Crystal record: Ga4PAsBiSb (Cm)

Ga4PAsBiSb was built from Ga4PAsSb2 (Cm; itself made from In2AsSb by substitution) by making a 1 + 1 superlattice of Sb and Bi (001) planes (on the ordered crystal's own axes).

Structure relaxed by r2SCAN in our DFT code. Also run on that structure: LDA (VASP). Relaxed separately: PBEsol (our DFT code) and the machine-learned potential PET-OMat-S.

Computing times, on virtual CPUs of a shared Intel Xeon (Granite Rapids) server
Method | k-points | One run
r2SCAN (our DFT code) | 9×5×9 | 2.4 min on 6 CPUs
r2SCAN (VASP) | 9×5×9 | not given
PBEsol (our DFT code) | 9×5×9 | 1.9 min on 6 CPUs
LDA (VASP) | 9×5×9 | not given
rSCAN (GPAW) | 9×5×9 | not given
PET-OMat-S | n/a | under 1 s on 1 CPU
One run is the wall time to compute the 8-atom cell from scratch, at fixed geometry with those k-points, plus any analysis of its bands, orbitals and charges, which differs between methods.

The formation energy's elemental references include orthorhombic P. The density of states is a broadened average over interpolated bands, and can be 20% or more from the value at the Fermi level itself.

The crystal is monoclinic (Cm). Its primitive cell in extended XYZ format, in Å:
8
Lattice="-4.1694 0 0 0 1.2541 -7.1211 2.0847 -6.9448 -0.0026" pbc="T T T"
P 0 -3.783 -3.101
Ga -2.085 -6.844 -0.022
Ga 0 -2.716 -5.314
Ga 0 -6.11 -3.491
Ga -2.085 -3.255 -1.854
As -2.085 -3.181 -6.692
Bi 0 -0.021 -4.88
Sb -2.085 -0.639 -1.362

Formation energy (eV/atom): r2SCAN gives −0.222, PBEsol gives −0.120, PET-OMat-S gives −0.139
Volume per atom (Å³): r2SCAN gives 25.78, PBEsol gives 25.55, PET-OMat-S gives 26.93
Bulk modulus (GPa): PET-OMat-S gives 49
Density of states within 0.4 eV of E_F (states/eV per atom): r2SCAN gives 0.06, PBEsol gives 0.09, LDA gives 0.10

It has no band gap in r2SCAN.

At 0 K, PET-OMat-S finds no imaginary vibration in a supercell of 16 atoms.